Computed properties of Eu2SeTe (P4/mmm)

Eu2SeTe was modelled from Pb2SeTe (P4/mmm; itself made from PbTe by substitution) by replacing Pb by Eu.

Method
PBEsol: plane-wave DFT (VASP), gave the structure
PET-OMat-S: machine-learned potential, relaxed for itself
PW91: all-electron DFT (FLEUR), at the PBEsol geometry

Computing times, on virtual CPUs of a shared server
Method | k-points | One run
PBEsol (VASP) | 8×8×6 | 2.4 min on 8 CPUs
PET-OMat-S | n/a | under 1 s on 1 CPU
One run is the wall time to compute the 4-atom cell from scratch, at fixed geometry with those k-points, plus any analysis of its bands, orbitals and charges, which differs between methods.

The density of states is a broadened average over interpolated bands, and can be 20% or more from the value at the Fermi level itself. The orbitals' densities at the program's own Fermi level add up to more than the PBEsol density of states. Two such values in three are over 10% too low, and some by half. PBEsol: Without U the 4f levels lie too near the Fermi level. PW91: The open 4f shell is treated as ordinary bands, which puts it at or too near the Fermi level, so gaps aren't realistic. The Fermi velocity is from interpolated bands, which at times puts it 10 to 20% too low. The spins were started parallel, and another order may lie lower.

Properties
Formation energy (eV/atom): PBEsol gives −1.851, PET-OMat-S gives −1.849
Spin moment per atom (μB): PBEsol gives 3.48, PW91 gives 3.49
Volume per atom (Å³): PBEsol gives 29.60, PET-OMat-S gives 32.16
Bulk modulus (GPa): PET-OMat-S gives 37
Density of states at E_F (states/eV per atom): PBEsol gives 0.74, PW91 gives 0.62
Mean Fermi velocity (10⁵ m/s): PBEsol gives 1.4, PW91 gives 1.5

It has no band gap in PBEsol, and the states at the Fermi level are mainly Eu f.

Stability
At 0 K, PET-OMat-S finds no imaginary vibration in a supercell of 32 atoms.

Structure
The crystal is tetragonal (P4/mmm). Its primitive cell in fractional coordinates:
a, b, c = 4.374, 4.374, 6.19 Å; α, β, γ = 90°, 90°, 90°
Se 0 0 0
Te 0.5 0.5 0.5
Eu 0 0 0.5
Eu 0.5 0.5 0